Magnetic moments of V3Ni2Si (Fd-3m)

The starting structure is Materials Project mp-504625.

VASP relaxed the atoms and the lattice in PBE, with PBE PAW potentials (Si, V_pv, Ni_pv), a 520 eV cutoff, Gaussian smearing of 0.1 eV and 4×4×4 k-points along the computed cell's own vectors. The spins are collinear and spin–orbit coupling is left out, so no moment has an orbital part. An atom's moment is the part within a sphere round it, so the atoms' moments needn't add up to the cell's.

Computing times, on virtual CPUs of a shared server
Method | k-points | Work | Runs | Total CPU time
PBE (VASP) | 4×4×4 | 1 cell of 24 atoms, relaxed | 2 | 1.9 h
A total includes any relaxation, mostly from another method's geometry, and further runs for band edges, spin states, other properties or references, whose cells and meshes can differ.

A machine-learned potential finds that the relaxed structure, once disturbed, distorts and gains about 19 meV per atom or more. The PBE formation energy is against the pure elements, each relaxed by the same method, and has no fitted corrections. In a test on known compounds, such values lay typically 0.05 eV per atom from measured enthalpies, and over 0.18 in one case of ten. It doesn't show whether the crystal is stable against other compounds.

Net spin moment of the 24-atom cell: PBE gives 0.01 μB
Formation energy: PBE gives −0.296 eV/atom
Volume: PBE gives 12.50 Å³ per atom

In PBE the state given has no atom with a moment of 0.1 μB or more, and no gap or one of under 0.1 eV. Its spins started with sizes of 2.5 μB on V and 1.5 μB on Ni. The crystal was relaxed from a start with parallel spins. No antiparallel start was tried, and one might keep its moments. The relaxation kept the symmetry of the atoms and their starting spins. Any distortions of under 0.02 Å were then averaged out.

The crystal is cubic (Fd-3m). Its 24-atom cell in extended XYZ format, in Å:
24
Lattice="0 5.313 5.313 5.313 0 5.313 5.313 5.313 0" pbc="T T T"
Si 6.641 3.985 3.985
Si 3.985 6.641 3.985
Si 3.985 3.985 6.641
Si 6.641 6.641 6.641
V 5.313 5.313 8.519
V 5.313 5.313 2.107
V 5.313 8.519 5.313
V 5.313 2.107 5.313
V 8.519 5.313 5.313
V 2.107 5.313 5.313
V 2.656 2.656 4.764
V 2.656 2.656 0.549
V 2.656 4.764 2.656
V 2.656 0.549 2.656
V 4.764 2.656 2.656
V 0.549 2.656 2.656
Ni 4.392 6.234 6.234
Ni 6.234 4.392 6.234
Ni 6.234 6.234 4.392
Ni 4.392 4.392 4.392
Ni 8.891 7.048 7.048
Ni 7.048 8.891 7.048
Ni 7.048 7.048 8.891
Ni 8.891 8.891 8.891

Spin moments in μB, in the same order of atoms:
PBE: 0.00 0.00 0.00 0.00 0.00 0.00 0.00 0.00 0.00 0.00 0.00 0.00 0.00 0.00 0.00 0.00 0.00 0.00 0.00 0.00 0.00 0.00 0.00 0.00